Relaxed structures: EuCrO3

Films of EuCrO3 were cut with (001) or (100) faces. Each has the bulk's composition, and bare surfaces. The in-plane lattice was held at the bulk's, and all atoms relaxed.

EuCrO3 (Pnma), spin-polarized, not the ground state, relaxed in PBEsol:
{"group": "Pnma", "cell": {"a": 5.384, "b": 7.586, "c": 5.357}, "sites": [["Cr", "4a", 0, 0, 0], ["Eu", "4c", 0.0371, 0.25, 0.493], ["O", "4c", 0.0137, 0.75, 0.0717], ["O", "8d", 0.2122, 0.5376, 0.7123]]}

EuCrO3 (Pnma), spin-polarized, not the ground state, relaxed in r2SCAN:
{"group": "Pnma", "cell": {"a": 5.41, "b": 7.678, "c": 5.385}, "sites": [["Cr", "4a", 0, 0, 0], ["Eu", "4c", 0.0352, 0.25, 0.4958], ["O", "4c", 0.0155, 0.75, 0.0713], ["O", "8d", 0.2045, 0.5363, 0.7044]]}

The (100) surface of EuCrO3 (Pnma), 8.1 Å film, spin-polarized, not the ground state, relaxed in PBEsol:
30
Lattice="7.5871 0 0 0 5.3561 0 0 0 20.6661" pbc="T T F"
O 3.893 4.374 6.705
O 7.488 4.374 6.705
O 5.69 2.383 7.38
O 1.897 2.834 7.632
Eu 1.897 5.313 7.557
Cr 3.892 2.886 7.659
Cr 7.489 2.886 7.659
Eu 5.69 0.064 7.814
O 0.149 1.127 8.71
O 3.645 1.127 8.71
O 4.121 3.764 9.269
O 7.26 3.764 9.269
Eu 1.897 2.611 10.009
O 1.897 4.982 10.185
Cr 0 0 10.333
Cr 3.794 0 10.333
O 5.69 0.374 10.481
Eu 5.69 2.745 10.657
O 0.327 1.592 11.397
O 3.466 1.592 11.397
O 3.942 4.23 11.956
O 7.438 4.23 11.956
Eu 1.897 5.292 12.852
Cr 0.098 2.47 13.008
Cr 3.695 2.47 13.008
O 5.69 2.522 13.035
Eu 5.69 0.044 13.109
O 1.897 2.973 13.286
O 0.099 0.982 13.961
O 3.694 0.982 13.961

The (100) surface of EuCrO3 (Pnma), 8.1 Å film, spin-polarized, not the ground state, relaxed in r2SCAN:
30
Lattice="7.6775 0 0 0 5.385 0 0 0 20.6661" pbc="T T F"
O 3.932 4.418 6.708
O 7.585 4.418 6.708
O 5.758 2.39 7.398
Eu 1.919 5.329 7.575
O 1.919 2.869 7.674
Cr 3.928 2.879 7.654
Cr 7.588 2.879 7.654
Eu 5.758 0.039 7.774
O 0.138 1.109 8.674
O 3.701 1.109 8.674
O 4.15 3.761 9.278
O 7.367 3.761 9.278
Eu 1.919 2.662 10.065
O 1.919 5.028 10.2
Cr 0 0 10.333
Cr 3.839 0 10.333
O 5.758 0.358 10.466
Eu 5.758 2.723 10.601
O 0.311 1.624 11.388
O 3.528 1.624 11.388
O 3.977 4.276 11.992
O 7.54 4.276 11.992
Eu 1.919 5.346 12.892
Cr 0.089 2.506 13.012
Cr 3.749 2.506 13.012
O 5.758 2.516 12.992
Eu 5.758 0.056 13.091
O 1.919 2.996 13.269
O 0.093 0.967 13.958
O 3.746 0.967 13.958
